Relaxed structures: NaNCO

In NaNCO, one N atom in 8 was replaced by Si, P or Ge. All runs used one cell of 32 atoms, in which the atoms and the lattice relaxed.

NaNCO (R3m), relaxed in WC (SIESTA):
{"group": "R3m", "cell": {"a": 3.634, "c": 15.077}, "sites": [["C", "3a", 0, 0, 0.0011], ["N", "3a", 0, 0, 0.9202], ["Na", "3a", 0, 0, 0.5053], ["O", "3a", 0, 0, 0.0834]]}

P substituting for N in NaNCO (R3m), 1 in 8, relaxed in PBEsol (GPAW):
{"group": "R3m", "cell": {"a": 7.395, "c": 30.411}, "sites": [["C", "3a", 0, 0, 0.0182], ["C", "3a", 0, 0, 0.4976], ["C", "9b", 0.0069, 0.5035, 0.5003], ["C", "9b", 0.1677, 0.3355, 0.3313], ["N", "3a", 0, 0, 0.4585], ["N", "9b", 0.0106, 0.5053, 0.4611], ["N", "9b", 0.169, 0.338, 0.2921], ["Na", "3a", 0, 0, 0.2541], ["Na", "3a", 0, 0, 0.7507], ["Na", "9b", 0.0277, 0.5139, 0.2491], ["Na", "9b", 0.1689, 0.3378, 0.0872], ["O", "3a", 0, 0, 0.0582], ["O", "3a", 0, 0, 0.5378], ["O", "9b", 0.0006, 0.5003, 0.0382], ["O", "9b", 0.0031, 0.5016, 0.5406], ["P", "3a", 0, 0, 0.9659]]}

P substituting for N in NaNCO (R3m), 1 in 8, relaxed in WC (SIESTA):
{"group": "R3m", "cell": {"a": 7.455, "c": 30.375}, "sites": [["C", "3a", 0, 0, 0.5027], ["C", "3a", 0, 0, 0.9829], ["C", "9b", 0.0032, 0.5016, 0.0016], ["C", "9b", 0.17, 0.34, 0.8327], ["N", "3a", 0, 0, 0.5428], ["N", "9b", 0.006, 0.503, 0.0418], ["N", "9b", 0.1724, 0.3447, 0.8729], ["Na", "3a", 0, 0, 0.2495], ["Na", "3a", 0, 0, 0.7456], ["Na", "9b", 0.0026, 0.5013, 0.2462], ["Na", "9b", 0.1807, 0.3614, 0.0845], ["O", "3a", 0, 0, 0.4618], ["O", "3a", 0, 0, 0.9421], ["O", "9b", 0.0002, 0.5001, 0.9608], ["O", "9b", 0.1676, 0.3352, 0.7917], ["P", "3a", 0, 0, 0.0358]]}
